Relaxed structures: ScAlN2

Biaxial strain was applied to ScAlN2 in the (11-20) plane. Positive strain is tensile. The atoms and the rest of the lattice relaxed, so that the only stress is the imposed one.

ScAlN2 (P3m1), -1% biaxial strain in the (11-20) plane, relaxed in r2SCAN (VASP):
{"group": "Cm", "cell": {"a": 5.699, "b": 3.355, "c": 5.132, "beta": 90.0}, "sites": [["Al", "2a", 0.0004, 0, 0.5007], ["N", "2a", 0.0018, 0, 0.8647], ["N", "2a", 0.1656, 0.5, 0.4072], ["Sc", "2a", 0.1656, 0.5, 0.9874]]}

ScAlN2 (P3m1), -1% biaxial strain in the (11-20) plane, relaxed in PBEsol (Quantum ESPRESSO):
{"group": "Cm", "cell": {"a": 5.706, "b": 3.362, "c": 5.05, "beta": 90.0}, "sites": [["Al", "2a", 0.0005, 0, 0.4977], ["N", "2a", 0.0019, 0, 0.8699], ["N", "2a", 0.1654, 0.5, 0.4079], ["Sc", "2a", 0.1655, 0.5, 0.9845]]}

ScAlN2 (P3m1), -1% biaxial strain in the (11-20) plane, relaxed in OFR2 (VASP):
{"group": "Cm", "cell": {"a": 5.706, "b": 3.361, "c": 5.092, "beta": 90.0}, "sites": [["Al", "2a", 0.0005, 0, 0.499], ["N", "2a", 0.0019, 0, 0.8675], ["N", "2a", 0.1654, 0.5, 0.4073], ["Sc", "2a", 0.1655, 0.5, 0.9862]]}

ScAlN2 (P3m1), +1% biaxial strain in the (11-20) plane, relaxed in r2SCAN (VASP):
{"group": "Cm", "cell": {"a": 5.814, "b": 3.295, "c": 5.235, "beta": 90.0}, "sites": [["Al", "2a", 0.0002, 0, 0.4972], ["N", "2a", 0.0016, 0, 0.1378], ["N", "2a", 0.3325, 0, 0.595], ["Sc", "2a", 0.3324, 0, 0.0099]]}

ScAlN2 (P3m1), +1% biaxial strain in the (11-20) plane, relaxed in PBEsol (Quantum ESPRESSO):
{"group": "Cm", "cell": {"a": 5.821, "b": 3.297, "c": 5.152, "beta": 90.0}, "sites": [["Al", "2a", 0.0004, 0, 0.4997], ["N", "2a", 0.0016, 0, 0.133], ["N", "2a", 0.3323, 0, 0.5948], ["Sc", "2a", 0.3323, 0, 0.0125]]}

ScAlN2 (P3m1), +1% biaxial strain in the (11-20) plane, relaxed in OFR2 (VASP):
{"group": "Cm", "cell": {"a": 5.821, "b": 3.298, "c": 5.195, "beta": 90.0}, "sites": [["Al", "2a", 0.0003, 0, 0.4987], ["N", "2a", 0.0017, 0, 0.1352], ["N", "2a", 0.3323, 0, 0.5952], ["Sc", "2a", 0.3324, 0, 0.0109]]}

ScAlN2 (P3m1), +2% biaxial strain in the (11-20) plane, relaxed in r2SCAN (VASP):
{"group": "Cm", "cell": {"a": 5.871, "b": 3.27, "c": 5.287, "beta": 90.0}, "sites": [["Al", "2a", 0.0003, 0, 0.4963], ["N", "2a", 0.0029, 0, 0.1388], ["N", "2a", 0.3319, 0, 0.5959], ["Sc", "2a", 0.3315, 0, 0.009]]}

ScAlN2 (P3m1), +2% biaxial strain in the (11-20) plane, relaxed in PBEsol (Quantum ESPRESSO):
{"group": "Cm", "cell": {"a": 5.879, "b": 3.271, "c": 5.203, "beta": 90.0}, "sites": [["Al", "2a", 0.0006, 0, 0.4986], ["N", "2a", 0.0031, 0, 0.1342], ["N", "2a", 0.3315, 0, 0.5959], ["Sc", "2a", 0.3315, 0, 0.0113]]}

ScAlN2 (P3m1), +2% biaxial strain in the (11-20) plane, relaxed in OFR2 (VASP):
{"group": "Cm", "cell": {"a": 5.879, "b": 3.272, "c": 5.246, "beta": 90.0}, "sites": [["Al", "2a", 0.0004, 0, 0.4976], ["N", "2a", 0.0031, 0, 0.1362], ["N", "2a", 0.3316, 0, 0.5963], ["Sc", "2a", 0.3316, 0, 0.0098]]}

ScAlN2 (P3m1), +2% biaxial strain in the (11-20) plane, other dimensions held, relaxed in r2SCAN (VASP):
{"group": "Cm", "cell": {"a": 5.871, "b": 3.323, "c": 5.287, "beta": 90.0}, "sites": [["Al", "2a", 0.0001, 0, 0.4963], ["N", "2a", 0.0016, 0, 0.1379], ["N", "2a", 0.3326, 0, 0.5955], ["Sc", "2a", 0.3324, 0, 0.0104]]}

ScAlN2 (P3m1), +2% biaxial strain in the (11-20) plane, other dimensions held, relaxed in PBEsol (Quantum ESPRESSO):
{"group": "Cm", "cell": {"a": 5.879, "b": 3.328, "c": 5.203, "beta": 90.0}, "sites": [["Al", "2a", 0.0002, 0, 0.4987], ["N", "2a", 0.0016, 0, 0.133], ["N", "2a", 0.3324, 0, 0.5954], ["Sc", "2a", 0.3323, 0, 0.0128]]}

ScAlN2 (P3m1), +2% biaxial strain in the (11-20) plane, other dimensions held, relaxed in OFR2 (VASP):
{"group": "Cm", "cell": {"a": 5.879, "b": 3.328, "c": 5.246, "beta": 90.0}, "sites": [["Al", "2a", 0.0002, 0, 0.4977], ["N", "2a", 0.0017, 0, 0.1351], ["N", "2a", 0.3325, 0, 0.5959], ["Sc", "2a", 0.3324, 0, 0.0113]]}
